Nb2IrCu (Pmm2)

This crystal was derived from Mo2IrCu (Pmm2; itself made from MoPt by substitution) by replacing Mo by Nb.

We optimised the atoms and lattice with plane-wave r2SCAN, keeping the symmetry. For comparison we relaxed it with PBEsol.

Computing times, on virtual CPUs of a shared Intel Xeon (Granite Rapids) server
Method | k-points | One run
r2SCAN | 13×8×7 | 2.4 min on 1 CPU
PBEsol | 13×8×7 | 1.7 min on 1 CPU
r2SCAN+D3(BJ)-ATM | 13×8×7 | 72 s on 1 CPU
One run is the wall time to compute the 4-atom cell from scratch, at fixed geometry with those k-points, plus any analysis of its bands, orbitals and charges, which differs between methods.

The plasma energy is the unscreened one, from the bands' slopes on the Fermi surface, which was sampled on a fine grid of its own, and not on the k-mesh. It is not the plasmon's energy, which is shifted by transitions between bands. Among metals that have been measured, Drude fits to optical data mostly come within 10% of such values for simple and noble metals. They are up to about 40% lower for transition metals and their compounds, and lower still for strongly correlated ones. The mean over directions is a root mean square. Spin-orbit coupling can matter with Ir: in tests on metals with 5d elements, it lowered the plasma energy by 5% typically and 17% at most. The product ρλ of resistivity and mean free path follows from the Fermi surface alone, which was sampled on a fine grid of its own, and not on the k-mesh. It assumes one mean free path λ for all electrons, and gives neither ρ nor λ by itself. The smaller it is, the less resistivity a thin film's or wire's surfaces add. As a guide to real films it is rough: among metals that have been measured, fits to resistivity against thickness match it for some, and are larger for most, at times tenfold. The mean over directions is a harmonic one. Spin-orbit coupling can matter with Ir: in tests on W and Pt, it raised ρλ by 10 to 25%.

data_Nb2IrCu
_symmetry_space_group_name_H-M 'Pmm2'
_symmetry_Int_Tables_number 25
_cell_length_a 2.821
_cell_length_b 4.512
_cell_length_c 4.848
_cell_angle_alpha 90
_cell_angle_beta 90
_cell_angle_gamma 90
loop_
_atom_site_label
_atom_site_fract_x
_atom_site_fract_y
_atom_site_fract_z
Cu1 0.5 0.5 0.6743
Nb1 0 0 0.8102
Nb2 0 0.5 0.1846
Ir1 0.5 0 0.331

Method | Formation energy (eV/atom) | Volume per atom (Å³) | Drude plasma energy (mean over directions), in eV | Resistivity times mean free path, ρλ (mean over directions), in 10⁻¹⁶ Ω m²
r2SCAN | −0.255 | 15.43 | 4.65 | 10.13
PBEsol | −0.232 | 15.13 | 4.67 | 9.92

It has no band gap in r2SCAN, and the states at the Fermi level are mainly Nb d.

At 0 K, PBEsol finds it unstable against strain.